Cubic HfFe4Ni from first principles

HfFe4Ni was derived from HfFe5 (F-43m) by replacing 20% of the Fe by Ni in an ordered pattern.

r2SCAN: meta-GGA DFT (our DFT code), gave the structure
HSE06: hybrid DFT (our DFT code), relaxed for itself
PBEsol: plane-wave DFT (our DFT code), relaxed for itself

Computing times, on virtual CPUs of a shared AMD EPYC server
Method | k-points | One run
r2SCAN (our DFT code) | 10×10×10 | 88 s on 1 CPU
PBEsol (our DFT code) | 10×10×10 | 58 s on 1 CPU
HSE06 (our DFT code) | 8×8×8 | 84 s on 12 CPUs
RPA@PBEsol (VASP) | n/a | not given
PBEsol+DMFT (w2dynamics) | 10×10×10 | not given
One run is the wall time to compute the 6-atom cell from scratch, at fixed geometry with those k-points, plus any analysis of its bands, orbitals and charges, which differs between methods. The RPA's time for a cell covers about twenty starts of its program, on the primitive cell and several k-meshes, which count as one run. DMFT's k-points and times are for primitive cells, which can have fewer atoms, and one run covers its bands and all the iterations of its loop.

r2SCAN tends to overstate a metal's moments. HSE06 tends to make a metal's bands too wide and its moments too large, so a GGA is often nearer to measurement. Bulk HfFe4Ni was computed with parallel spins. At its relaxed geometry under PBEsol, one antiparallel start ends about 130 meV per magnetic atom higher, and no other order was tried. That test may not hold for r2SCAN, which finds much larger moments.

data_HfFe4Ni
_symmetry_space_group_name_H-M 'F-43m'
_symmetry_Int_Tables_number 216
_cell_length_a 6.804
_cell_length_b 6.804
_cell_length_c 6.804
_cell_angle_alpha 90
_cell_angle_beta 90
_cell_angle_gamma 90
loop_
_atom_site_label
_atom_site_fract_x
_atom_site_fract_y
_atom_site_fract_z
Ni1 0.25 0.25 0.25
Fe1 0.1248 0.1248 0.6248
Hf1 0 0 0

At 0 K, PBEsol finds no imaginary vibration at the zone centre. Its r2SCAN energy of mixing from HfFe5 and HfNi5 in the F-43m structure is +121 meV/atom. The RPA's numerical error is about 5 meV per atom in a crystal with a clear gap and 15 in one without (40 in a magnetic metal), or at times three times that, so it doesn't resolve smaller differences. Its formation energies count from magnetic elements whose own energies can be 0.1 to 0.2 eV per atom off. Between two structures, the frozen 4f shell of Hf can add up to 5 meV per atom for each 1% by which their volumes differ. In RPA@PBEsol (VASP), at the r2SCAN geometry and so with some strain energy, this crystal's formation energy from the elements is −0.083 eV/atom, and its energy of mixing from HfFe5 and HfNi5 in the F-43m structure is 105.0 meV/atom.

Property | r2SCAN | HSE06 | PBEsol
Formation energy (eV/atom) | −0.049 | 0.015 | −0.143
Spin moment per atom (μB) | 1.60 | 1.76 | 1.23
Volume per atom (Å³) | 13.12 | 13.79 | 12.28
Bulk modulus (GPa) | 161 | n/a | 191

It has no band gap in r2SCAN. It has none in HSE06 either. The hybrid HSE12s in our DFT code has no result, as its electronic state failed the program's own checks. Dynamical mean-field theory (PBEsol+DMFT in w2dynamics; U = 6.6 eV and J = 0.82 eV on Fe d; U = 8.5 eV and J = 0.93 eV on Ni d) describes the paramagnet at 600 K. Such results depend on U and J. The paramagnet is a metal whose quasiparticles are damped, so its mass enhancement is rough. It has a mass enhancement of 3.1 and unscreened d moments of up to 1.3 μB.